Crystal record: SrGeS3 (Pm-3m)

SrGeS3 was built from SrGeO3 (Pm-3m) by replacing O by S.

Method
r2SCAN: meta-GGA DFT (VASP), gave the structure
PBEsol: plane-wave DFT (GPAW), relaxed for itself
MACE-MPA-0: machine-learned potential, relaxed for itself
LDA: plane-wave DFT (VASP), relaxed for itself

Computing times, on virtual CPUs of a shared AMD EPYC server
Method | k-points | One run
r2SCAN (VASP) | 9×9×9 | not given
r2SCAN (GPAW) | 9×9×9 | 3.3 min on 8 CPUs
PBEsol (GPAW) | 9×9×9 | 67 s on 2 CPUs
LDA (VASP) | 9×9×9 | not given
rSCAN (GPAW) | 9×9×9 | 57 s on 6 CPUs
MACE-MPA-0 | n/a | under 1 s on 1 CPU
One run is the wall time to compute the 5-atom cell from scratch, at fixed geometry with those k-points, plus any analysis of its bands, orbitals and charges, which differs between methods.

A machine-learned potential finds that this structure, once disturbed, distorts and gains at least 272 meV per atom. The formation energy's elemental references include the S8 molecule. The density of states is a broadened average over interpolated bands, and can be 20% or more from the value at the Fermi level itself.

Structure
The crystal is cubic (Pm-3m). Its primitive cell in JSON:
{"lattice_angstrom": [[-3.3828, 1.9531, 2.7621], [0.0, -3.9061, 2.7621], [3.3828, 1.9531, 2.7621]], "species": ["S", "S", "S", "Ge", "Sr"], "fractional": [[0.5, 0.5, 0.0], [0.5, 0.0, 0.5], [0.0, 0.5, 0.5], [0.5, 0.5, 0.5], [0.0, 0.0, 0.0]]}

Properties
Property | r2SCAN | PBEsol | MACE-MPA-0 | LDA
Formation energy (eV/atom) | −0.894 | −0.842 | −0.770 | −0.921
Volume per atom (Å³) | 21.90 | 21.52 | 22.33 | 21.09
Bulk modulus (GPa) | n/a | 68 | 56 | 73
Density of states at E_F (states/eV per atom) | 0.46 | 0.47 | n/a | 0.46
Shear modulus (GPa) | n/a | n/a | 23 | 33
Debye temperature from elasticity (K) | n/a | n/a | 293 | 344

It has no band gap in r2SCAN, and the states at the Fermi level are mainly S p.

Stability
At 0 K, PBEsol finds it unstable, with imaginary vibration at the zone centre (down to 83i cm⁻¹).